Orthorhombic SmVSb3 from first principles

The starting structure is Materials Project mp-1208885.

VASP relaxed the atoms and the lattice in PBE, with PBE PAW potentials (V_pv, Sb, Sm_3), a 520 eV cutoff, Gaussian smearing of 0.1 eV and 2×4×5 k-points along the computed cell's own vectors. The spins are collinear and spin–orbit coupling is left out, so no moment has an orbital part. An atom's moment is the part within a sphere round it, so the atoms' moments needn't add up to the cell's. In a test, such moments on V to Ni lay typically 0.2 to 0.4 μB from measured ordered moments. In a test, a search of spin orders like the one below ended with antiparallel spins for three in four known antiferromagnets, and with parallel ones for seven in eight ferromagnets.

Computing times, on virtual CPUs of a shared server
Method | k-points | Work | Runs | Total CPU time
PBE (VASP) | 2×4×5 | 1 cell of 20 atoms, relaxed | 9 | 7.5 h
A total includes any relaxation, mostly from another method's geometry, and further runs for band edges, spin states, other properties or references, whose cells and meshes can differ.

The 4f electrons of Sm are frozen in the core, as in Sm³⁺, so no computed moment includes theirs. By Hund's rules the free ion has 0.71 μB, from spin and orbit together, and a crystal's field can lower that. The PBE formation energy is against the pure elements, each relaxed by the same method, and has no fitted corrections. In a test on known compounds, such values lay typically 0.05 eV per atom from measured enthalpies, and over 0.18 in one case of ten. It doesn't show whether the crystal is stable against other compounds.

The crystal is orthorhombic (Pbcm). Its 20-atom cell in JSON:
{"lattice_angstrom": [[13.0572, 0.0, 0.0], [0.0, 6.279, 0.0], [0.0, 0.0, 6.0353]], "species": ["V", "V", "V", "V", "Sb", "Sb", "Sb", "Sb", "Sb", "Sb", "Sb", "Sb", "Sb", "Sb", "Sb", "Sb", "Sm", "Sm", "Sm", "Sm"], "fractional": [[0.0949, 0.75, 0.0], [0.9051, 0.25, 0.0], [0.9051, 0.25, 0.5], [0.0949, 0.75, 0.5], [0.4987, 0.75, 0.0], [0.5013, 0.25, 0.0], [0.5013, 0.25, 0.5], [0.4987, 0.75, 0.5], [0.9329, 0.6074, 0.25], [0.0671, 0.3926, 0.75], [0.0671, 0.1074, 0.25], [0.9329, 0.8926, 0.75], [0.7774, 0.9968, 0.25], [0.2226, 0.0032, 0.75], [0.2226, 0.4968, 0.25], [0.7774, 0.5032, 0.75], [0.6897, 0.5018, 0.25], [0.3103, 0.4982, 0.75], [0.3103, 0.0018, 0.25], [0.6897, 0.9982, 0.75]]}

Spin moments in μB, without the 4f electrons of Sm, in the same order of atoms:
PBE: 1.16 −1.16 1.16 −1.16 0.00 0.00 0.00 0.00 0.00 0.00 0.00 0.00 0.00 0.00 0.00 0.00 0.00 0.00 0.00 0.00

Net spin moment of the 20-atom cell, without the 4f electrons of Sm: PBE gives 0.00 μB
Formation energy: PBE gives −0.535 eV/atom
Volume: PBE gives 24.74 Å³ per atom

In PBE the state given has antiparallel spins that cancel, and no gap or one of under 0.1 eV. Its spins started with sizes of 2.5 μB on V. The crystal was first relaxed from a start with parallel spins, and two other patterns of signs were then tried at that geometry. The lower lay 15 meV per atom of V below the first state, so it was relaxed in its turn and is the one given. The first had parallel spins, with a net moment of 2.56 μB for this cell. An order that wasn't tried may lie lower. The relaxation kept the symmetry of the atoms and their starting spins. Any distortions of under 0.02 Å were then averaged out.